Relaxed structures: BaNiO3

In BaNiO3, one Ni atom in 6 was replaced by V, Nb or W. All runs used one cell of 30 atoms, in which the atoms and the lattice relaxed.

V substituting for Ni in BaNiO3 (P63/mmc), 1 in 6, spin-polarized, relaxed in r2SCAN:
{"group": "R-3", "cell": {"a": 9.82, "c": 14.351}, "sites": [["Ba", "18f", 0.001, 0.3376, 0.9143], ["Ni", "3b", 0, 0, 0.5], ["Ni", "6c", 0, 0, 0.1668], ["Ni", "6c", 0, 0, 0.3335], ["O", "18f", 0.0002, 0.1472, 0.7494], ["O", "18f", 0.0002, 0.1504, 0.0821], ["O", "18f", 0.0003, 0.8538, 0.5831], ["V", "3a", 0, 0, 0]]}

V substituting for Ni in BaNiO3 (P63/mmc), 1 in 6, spin-polarized, relaxed in PBEsol:
{"group": "R-3", "cell": {"a": 9.709, "c": 14.313}, "sites": [["Ba", "18f", 0.001, 0.3378, 0.9136], ["Ni", "3b", 0, 0, 0.5], ["Ni", "6c", 0, 0, 0.1658], ["Ni", "6c", 0, 0, 0.333], ["O", "18f", 0.0002, 0.1488, 0.7502], ["O", "18f", 0.0002, 0.1524, 0.0818], ["O", "18f", 0.0004, 0.852, 0.5834], ["V", "3a", 0, 0, 0]]}

V substituting for Ni in BaNiO3 (P63/mmc), 1 in 6, spin-polarized, relaxed in r2SCAN+rVV10:
{"group": "R-3", "cell": {"a": 9.76, "c": 14.29}, "sites": [["Ba", "18f", 0.0009, 0.3374, 0.9143], ["Ni", "3b", 0, 0, 0.5], ["Ni", "6c", 0, 0, 0.1668], ["Ni", "6c", 0, 0, 0.3334], ["O", "18f", 0.0002, 0.1482, 0.7494], ["O", "18f", 0.0002, 0.1514, 0.0821], ["O", "18f", 0.0004, 0.8528, 0.5832], ["V", "3a", 0, 0, 0]]}

Nb substituting for Ni in BaNiO3 (P63/mmc), 1 in 6, spin-polarized, relaxed in r2SCAN:
{"group": "R-3", "cell": {"a": 9.878, "c": 14.555}, "sites": [["Ba", "18f", 0.0016, 0.3425, 0.9117], ["Nb", "3a", 0, 0, 0], ["Ni", "3b", 0, 0, 0.5], ["Ni", "6c", 0, 0, 0.1713], ["Ni", "6c", 0, 0, 0.3358], ["O", "18f", 0.0002, 0.1554, 0.0872], ["O", "18f", 0.0007, 0.1466, 0.746], ["O", "18f", 0.0008, 0.8548, 0.582]]}

Nb substituting for Ni in BaNiO3 (P63/mmc), 1 in 6, spin-polarized, relaxed in PBEsol:
{"group": "R-3", "cell": {"a": 9.766, "c": 14.518}, "sites": [["Ba", "18f", 0.0016, 0.3427, 0.9106], ["Nb", "3a", 0, 0, 0], ["Ni", "3b", 0, 0, 0.5], ["Ni", "6c", 0, 0, 0.1703], ["Ni", "6c", 0, 0, 0.3353], ["O", "18f", 0.0003, 0.1574, 0.0872], ["O", "18f", 0.0008, 0.1481, 0.7469], ["O", "18f", 0.001, 0.8532, 0.5822]]}

Nb substituting for Ni in BaNiO3 (P63/mmc), 1 in 6, spin-polarized, relaxed in r2SCAN+rVV10:
{"group": "R-3", "cell": {"a": 9.816, "c": 14.492}, "sites": [["Ba", "18f", 0.0013, 0.342, 0.9118], ["Nb", "3a", 0, 0, 0], ["Ni", "3b", 0, 0, 0.5], ["Ni", "6c", 0, 0, 0.1712], ["Ni", "6c", 0, 0, 0.3357], ["O", "18f", 0.0003, 0.1565, 0.0872], ["O", "18f", 0.0008, 0.1476, 0.7461], ["O", "18f", 0.0009, 0.8539, 0.5821]]}

W substituting for Ni in BaNiO3 (P63/mmc), 1 in 6, spin-polarized, relaxed in r2SCAN:
{"group": "P-1", "cell": {"a": 7.43, "b": 7.45, "c": 7.623, "alpha": 81.64, "beta": 82.47, "gamma": 83.0}, "sites": [["Ba", "2i", 0.0708, 0.916, 0.7548], ["Ba", "2i", 0.2398, 0.4291, 0.5855], ["Ba", "2i", 0.4133, 0.2541, 0.0664], ["Ni", "1c", 0, 0.5, 0], ["Ni", "2i", 0.1615, 0.6637, 0.1662], ["Ni", "2i", 0.3277, 0.8274, 0.3286], ["O", "2i", 0.0654, 0.2736, 0.9199], ["O", "2i", 0.0807, 0.7364, 0.3908], ["O", "2i", 0.0819, 0.4321, 0.2234], ["O", "2i", 0.2304, 0.5863, 0.9393], ["O", "2i", 0.2487, 0.8941, 0.1062], ["O", "2i", 0.2681, 0.067, 0.4043], ["O", "2i", 0.3905, 0.6015, 0.2496], ["O", "2i", 0.4021, 0.0655, 0.7284], ["O", "2i", 0.4183, 0.7586, 0.5579], ["W", "1f", 0.5, 0, 0.5]]}

W substituting for Ni in BaNiO3 (P63/mmc), 1 in 6, spin-polarized, relaxed in PBEsol:
{"group": "P-1", "cell": {"a": 7.297, "b": 7.399, "c": 7.655, "alpha": 80.67, "beta": 82.14, "gamma": 83.12}, "sites": [["Ba", "2i", 0.0689, 0.9146, 0.7546], ["Ba", "2i", 0.2418, 0.4296, 0.5871], ["Ba", "2i", 0.4133, 0.2518, 0.0647], ["Ni", "1c", 0, 0.5, 0], ["Ni", "2i", 0.1622, 0.6639, 0.1668], ["Ni", "2i", 0.3289, 0.8285, 0.3301], ["O", "2i", 0.0683, 0.2734, 0.9206], ["O", "2i", 0.078, 0.7345, 0.3904], ["O", "2i", 0.0808, 0.4293, 0.224], ["O", "2i", 0.2351, 0.5891, 0.9413], ["O", "2i", 0.2513, 0.8975, 0.1073], ["O", "2i", 0.2641, 0.0675, 0.4036], ["O", "2i", 0.394, 0.6027, 0.2526], ["O", "2i", 0.3975, 0.0626, 0.7281], ["O", "2i", 0.4167, 0.7552, 0.5591], ["W", "1f", 0.5, 0, 0.5]]}

W substituting for Ni in BaNiO3 (P63/mmc), 1 in 6, spin-polarized, relaxed in r2SCAN+rVV10:
{"group": "P-1", "cell": {"a": 7.41, "b": 7.427, "c": 7.528, "alpha": 82.41, "beta": 81.91, "gamma": 82.67}, "sites": [["Ba", "2i", 0.0713, 0.2599, 0.9146], ["Ba", "2i", 0.2462, 0.0871, 0.4333], ["Ba", "2i", 0.4155, 0.5717, 0.2536], ["Ni", "1g", 0, 0.5, 0.5], ["Ni", "2i", 0.164, 0.6617, 0.6662], ["Ni", "2i", 0.3275, 0.8277, 0.829], ["O", "2i", 0.068, 0.4172, 0.2748], ["O", "2i", 0.0851, 0.73, 0.4367], ["O", "2i", 0.1, 0.891, 0.7492], ["O", "2i", 0.2282, 0.4344, 0.5808], ["O", "2i", 0.2383, 0.5811, 0.8935], ["O", "2i", 0.2582, 0.9186, 0.0605], ["O", "2i", 0.3945, 0.7482, 0.6046], ["O", "2i", 0.4313, 0.233, 0.0944], ["O", "2i", 0.4321, 0.0962, 0.7686], ["W", "1d", 0.5, 0, 0]]}
